NaAgAs (P63/mmc)

The starting structure is that of SrPtAs (P6_3/mmc), with Pt replaced by Ag and Sr replaced by Na.

How was it computed?
We optimised the atoms and lattice with plane-wave r2SCAN in VASP, keeping the symmetry. For comparison we relaxed it with PBE (VASP) and the machine-learned potential PET-MAD-S 1.6.

Computing times, on virtual CPUs of a shared server
Method | k-points | One run
r2SCAN (VASP) | 9×9×6 | not given
r2SCAN (GPAW) | 9×9×6 | 2.3 min on 4 CPUs
PBE (VASP) | 9×9×6 | not given
SCAN (GPAW) | 9×9×6 | 5.1 min on 2 CPUs
PET-MAD-S 1.6 | n/a | under 1 s on 1 CPU
One run is the wall time to compute the 6-atom cell from scratch, at fixed geometry with those k-points, plus any analysis of its bands, orbitals and charges, which differs between methods.

A machine-learned potential finds that this structure, once disturbed, distorts and gains at least 61 meV per atom. The density of states is a broadened average over interpolated bands, and can be 20% or more from the value at the Fermi level itself.

What does the calculation predict?
Property | r2SCAN | PBE | PET-MAD-S 1.6
Formation energy (eV/atom) | −0.211 | −0.154 | −0.207
Volume per atom (Å³) | 19.40 | 20.10 | 19.07
Bulk modulus (GPa) | n/a | n/a | 55
Density of states at E_F (states/eV per atom) | 0.42 | 0.45 | n/a
Highest phonon at Γ (cm⁻¹) | n/a | n/a | 234

It has no band gap in r2SCAN, and the states at the Fermi level are mainly As p and Ag d. With 11×11×7 k-points in place of 9×9×6, r2SCAN gives a density of states at E_F of 0.38 states/eV per atom.

What is known of its stability?
At 0 K, local-orbital WC in the program SIESTA finds no imaginary vibration at the zone centre, though PET-MAD-S 1.6 finds it unstable, with imaginary vibration at the zone centre (down to 59i cm⁻¹).

Where are the atoms?
The crystal is hexagonal (P63/mmc). Its primitive cell in extended XYZ format, in Å:
6
Lattice="4.6368 0 0 -2.3184 4.0156 0 0 0 6.2515" pbc="T T T"
Na 0 0 3.126
Na 0 0 0
As 0 2.677 4.689
As 2.318 1.339 1.563
Ag 0 2.677 1.563
Ag 2.318 1.339 4.689